Relaxed structures: NiTe

In NiTe, every Te atom was replaced by S or Se. Each began in the structure of NiTe, and the atoms and the lattice relaxed within its symmetry.

NiTe (R-3m), relaxed in r2SCAN+rVV10 (our DFT code):
{"group": "R-3m", "cell": {"a": 3.817, "c": 19.962}, "sites": [["Ni", "6c", 0, 0, 0.1318], ["Te", "6c", 0, 0, 0.2577]]}

NiTe (R-3m), relaxed in optB86b-vdW (VASP):
{"group": "R-3m", "cell": {"a": 3.826, "c": 19.871}, "sites": [["Ni", "6c", 0, 0, 0.1317], ["Te", "6c", 0, 0, 0.2596]]}

NiTe (R-3m), relaxed in BEEF-vdW (VASP):
{"group": "R-3m", "cell": {"a": 3.905, "c": 20.441}, "sites": [["Ni", "6c", 0, 0, 0.1319], ["Te", "6c", 0, 0, 0.2567]]}

NiS (R-3m), relaxed in r2SCAN+rVV10 (our DFT code):
{"group": "R-3m", "cell": {"a": 3.551, "c": 17.238}, "sites": [["Ni", "6c", 0, 0, 0.1235], ["S", "6c", 0, 0, 0.2524]]}

NiS (R-3m), relaxed in rVV10 (our DFT code):
{"group": "R-3m", "cell": {"a": 3.615, "c": 17.463}, "sites": [["Ni", "6c", 0, 0, 0.1231], ["S", "6c", 0, 0, 0.2528]]}

NiS (R-3m), relaxed in optB86b-vdW (VASP):
{"group": "R-3m", "cell": {"a": 3.558, "c": 17.187}, "sites": [["Ni", "6c", 0, 0, 0.1235], ["S", "6c", 0, 0, 0.2542]]}

NiS (R-3m), relaxed in BEEF-vdW (VASP):
{"group": "R-3m", "cell": {"a": 3.637, "c": 18.084}, "sites": [["Ni", "6c", 0, 0, 0.1246], ["S", "6c", 0, 0, 0.2485]]}

NiS (R-3m), relaxed in LDA (SIESTA):
{"group": "R-3m", "cell": {"a": 3.493, "c": 16.657}, "sites": [["Ni", "6c", 0, 0, 0.123], ["S", "6c", 0, 0, 0.2566]]}

NiSe (R-3m), relaxed in r2SCAN+rVV10 (our DFT code):
{"group": "R-3m", "cell": {"a": 3.664, "c": 18.231}, "sites": [["Ni", "6c", 0, 0, 0.1272], ["Se", "6c", 0, 0, 0.2559]]}

NiSe (R-3m), relaxed in optB86b-vdW (VASP):
{"group": "R-3m", "cell": {"a": 3.666, "c": 18.237}, "sites": [["Ni", "6c", 0, 0, 0.1274], ["Se", "6c", 0, 0, 0.2582]]}

NiSe (R-3m), relaxed in BEEF-vdW (VASP):
{"group": "R-3m", "cell": {"a": 3.768, "c": 18.711}, "sites": [["Ni", "6c", 0, 0, 0.1272], ["Se", "6c", 0, 0, 0.2539]]}

NiSe (R-3m), relaxed in LDA (SIESTA):
{"group": "R-3m", "cell": {"a": 3.589, "c": 17.98}, "sites": [["Ni", "6c", 0, 0, 0.1282], ["Se", "6c", 0, 0, 0.2609]]}

NiSe (R-3m), held on the lattice of NiTe, relaxed in r2SCAN+rVV10 (our DFT code):
{"group": "R-3m", "cell": {"a": 3.817, "c": 19.962}, "sites": [["Ni", "6c", 0, 0, 0.1291], ["Se", "6c", 0, 0, 0.2442]]}

NiSe (R-3m), held on the lattice of NiTe, relaxed in rVV10 (our DFT code):
{"group": "R-3m", "cell": {"a": 3.902, "c": 20.217}, "sites": [["Ni", "6c", 0, 0, 0.1288], ["Se", "6c", 0, 0, 0.2449]]}

NiSe (R-3m), held on the lattice of NiTe, relaxed in optB86b-vdW (VASP):
{"group": "R-3m", "cell": {"a": 3.826, "c": 19.871}, "sites": [["Ni", "6c", 0, 0, 0.1292], ["Se", "6c", 0, 0, 0.2462]]}

NiSe (R-3m), held on the lattice of NiTe, relaxed in BEEF-vdW (VASP):
{"group": "R-3m", "cell": {"a": 3.905, "c": 20.443}, "sites": [["Ni", "6c", 0, 0, 0.1292], ["Se", "6c", 0, 0, 0.2432]]}

NiSe (R-3m), held on the lattice of NiTe, relaxed in LDA (SIESTA):
{"group": "R-3m", "cell": {"a": 3.742, "c": 19.703}, "sites": [["Ni", "6c", 0, 0, 0.1302], ["Se", "6c", 0, 0, 0.2487]]}
